Relaxed structures: MoGaO2

In MoGaO2, every Ga atom was replaced by Al or In. Each began in the structure of MoGaO2, and the atoms and the lattice relaxed within its symmetry.

MoGaO2 (R-3m), unstable to distortion according to a learned potential, relaxed in PBEsol (VASP):
{"group": "R-3m", "cell": {"a": 2.764, "c": 20.564}, "sites": [["Ga", "3a", 0, 0, 0], ["Mo", "3b", 0, 0, 0.5], ["O", "6c", 0, 0, 0.1013]]}

MoAlO2 (R-3m), relaxed in PBEsol (VASP):
{"group": "R-3m", "cell": {"a": 2.773, "c": 19.612}, "sites": [["Al", "3a", 0, 0, 0], ["Mo", "3b", 0, 0, 0.5], ["O", "6c", 0, 0, 0.097]]}

MoInO2 (R-3m), relaxed in PBEsol (VASP):
{"group": "R-3m", "cell": {"a": 2.867, "c": 21.788}, "sites": [["In", "3a", 0, 0, 0], ["Mo", "3b", 0, 0, 0.5], ["O", "6c", 0, 0, 0.1075]]}
